Relaxed structures: WMoSe3Te

One point defect at a time was put into WMoSe3Te: Se vacancy (site 5 of 6); Mo-on-Te antisite (next to 3 W); Mo-on-W antisite (next to 3 Se and 3 Te). The perfect cell has 36 atoms. Its lattice was held, and the atoms relaxed.

A neutral Se vacancy (site 5 of 6) in WMoSe3Te (P3m1), 36-atom cell, relaxed in rev-vdW-DF2 (VASP):
{"group": "P31m", "cell": {"a": 5.818, "c": 26.636}, "sites": [["Mo", "1a", 0, 0, 0.1219], ["Mo", "1a", 0, 0, 0.621], ["Mo", "2b", "1/3", "2/3", 0.1219], ["Mo", "2b", "1/3", "2/3", 0.6212], ["Se", "1a", 0, 0, 0.4414], ["Se", "1a", 0, 0, 0.9417], ["Se", "2b", "1/3", "2/3", 0.4414], ["Se", "2b", "1/3", "2/3", 0.8158], ["Se", "2b", "1/3", "2/3", 0.9393], ["Se", "3c", 0, 0.3333, 0.1842], ["Se", "3c", 0, 0.3334, 0.0596], ["Se", "3c", 0, 0.3337, 0.5594], ["Te", "1a", 0, 0, 0.3077], ["Te", "2b", "1/3", "2/3", 0.3077], ["Te", "3c", 0, 0.3325, 0.6923], ["W", "3c", 0, 0.3202, 0.8778], ["W", "3c", 0, 0.3333, 0.3792]]}

A neutral Mo-on-Te antisite (next to 3 W) in WMoSe3Te (P3m1), 36-atom cell, spin-polarized, relaxed in rev-vdW-DF2 (VASP):
{"group": "P31m", "cell": {"a": 5.818, "c": 26.636}, "sites": [["Mo", "1a", 0, 0, 0.1233], ["Mo", "1a", 0, 0, 0.3064], ["Mo", "1a", 0, 0, 0.6197], ["Mo", "2b", "1/3", "2/3", 0.1244], ["Mo", "2b", "1/3", "2/3", 0.6199], ["Se", "1a", 0, 0, 0.4447], ["Se", "1a", 0, 0, 0.8167], ["Se", "1a", 0, 0, 0.942], ["Se", "2b", "1/3", "2/3", 0.4365], ["Se", "2b", "1/3", "2/3", 0.8167], ["Se", "2b", "1/3", "2/3", 0.942], ["Se", "3c", 0, 0.3296, 0.1864], ["Se", "3c", 0, 0.3341, 0.5581], ["Se", "3c", 0, 0.3346, 0.0618], ["Te", "2b", "1/3", "2/3", 0.3047], ["Te", "3c", 0, 0.3331, 0.6911], ["W", "3c", 0, 0.3033, 0.3762], ["W", "3c", 0, 0.3331, 0.8794]]}

A neutral Mo-on-W antisite (next to 3 Se and 3 Te) in WMoSe3Te (P3m1), 36-atom cell, relaxed in rev-vdW-DF2 (VASP):
{"group": "P31m", "cell": {"a": 5.818, "c": 26.636}, "sites": [["Mo", "1a", 0, 0, 0.3787], ["Mo", "3c", 0, 0.6666, 0.6207], ["Mo", "3c", 0, 0.6666, 0.1218], ["Se", "1a", 0, 0, 0.0595], ["Se", "1a", 0, 0, 0.184], ["Se", "1a", 0, 0, 0.559], ["Se", "2b", "1/3", "2/3", 0.0595], ["Se", "2b", "1/3", "2/3", 0.1841], ["Se", "2b", "1/3", "2/3", 0.559], ["Se", "3c", 0, 0.6667, 0.8159], ["Se", "3c", 0, 0.6667, 0.9411], ["Se", "3c", 0, 0.6669, 0.441], ["Te", "1a", 0, 0, 0.6919], ["Te", "2b", "1/3", "2/3", 0.6919], ["Te", "3c", 0, 0.6674, 0.3076], ["W", "1a", 0, 0, 0.8786], ["W", "2b", "1/3", "2/3", 0.3791], ["W", "2b", "1/3", "2/3", 0.8786]]}
